Relaxed structures: VMoO5

In VMoO5, one V atom in 4 was replaced by Fe or Sb. All runs used one cell of 28 atoms, in which the atoms and the lattice relaxed.

VMoO5 (P4/n), spin-polarized, relaxed in r2SCAN+rVV10 (doubtful):
{"group": "P4/n", "origin": 2, "cell": {"a": 6.534, "c": 4.148}, "sites": [["Mo", "2a", 0.25, 0.75, 0], ["O", "2c", 0.25, 0.25, 0.27], ["O", "8g", 0.0362, 0.6915, 0.2434], ["V", "2c", 0.25, 0.25, 0.6564]]}

Fe substituting for V in VMoO5 (P4/n), 1 in 4, spin-polarized, relaxed in r2SCAN+rVV10 (doubtful):
{"group": "I4", "cell": {"a": 9.287, "c": 8.265}, "sites": [["Fe", "2a", 0, 0, 0.5633], ["Mo", "8c", 0.2482, 0.2499, 0.752], ["O", "2a", 0, 0, 0.3505], ["O", "2a", 0, 0, 0.9117], ["O", "4b", 0, 0.5, 0.1138], ["O", "8c", 0.1136, 0.6689, 0.3724], ["O", "8c", 0.1145, 0.6681, 0.8703], ["O", "8c", 0.1162, 0.1724, 0.6293], ["O", "8c", 0.1201, 0.1703, 0.1257], ["V", "2a", 0, 0, 0.1066], ["V", "4b", 0, 0.5, 0.4204]]}

Fe substituting for V in VMoO5 (P4/n), 1 in 4, spin-polarized, relaxed in rVV10:
{"group": "I4", "cell": {"a": 9.44, "c": 8.456}, "sites": [["Fe", "2a", 0, 0, 0.5609], ["Mo", "8c", 0.2475, 0.2493, 0.7525], ["O", "2a", 0, 0, 0.3517], ["O", "2a", 0, 0, 0.9139], ["O", "4b", 0, 0.5, 0.1107], ["O", "8c", 0.1183, 0.6625, 0.3725], ["O", "8c", 0.1187, 0.6617, 0.8698], ["O", "8c", 0.1211, 0.1671, 0.6293], ["O", "8c", 0.1263, 0.1652, 0.1274], ["V", "2a", 0, 0, 0.1065], ["V", "4b", 0, 0.5, 0.4198]]}

Sb substituting for V in VMoO5 (P4/n), 1 in 4, spin-polarized, relaxed in r2SCAN+rVV10 (doubtful):
{"group": "I4", "cell": {"a": 9.51, "c": 8.369}, "sites": [["Mo", "8c", 0.243, 0.2434, 0.256], ["O", "2a", 0, 0, 0.3621], ["O", "2a", 0, 0, 0.9242], ["O", "4b", 0, 0.5, 0.1037], ["O", "8c", 0.1096, 0.1676, 0.1363], ["O", "8c", 0.1136, 0.6663, 0.8626], ["O", "8c", 0.114, 0.6677, 0.3705], ["O", "8c", 0.1352, 0.1909, 0.619], ["Sb", "2a", 0, 0, 0.5869], ["V", "2a", 0, 0, 0.1154], ["V", "4b", 0, 0.5, 0.4133]]}

Sb substituting for V in VMoO5 (P4/n), 1 in 4, spin-polarized, relaxed in rVV10:
{"group": "I4", "cell": {"a": 9.676, "c": 8.479}, "sites": [["Mo", "8c", 0.2431, 0.7567, 0.2572], ["O", "2a", 0, 0, 0.3589], ["O", "2a", 0, 0, 0.9211], ["O", "4b", 0, 0.5, 0.1028], ["O", "8c", 0.1156, 0.1636, 0.1359], ["O", "8c", 0.1162, 0.6609, 0.8624], ["O", "8c", 0.1165, 0.6638, 0.3718], ["O", "8c", 0.1372, 0.1891, 0.6204], ["Sb", "2a", 0, 0, 0.5849], ["V", "2a", 0, 0, 0.1131], ["V", "4b", 0, 0.5, 0.4128]]}
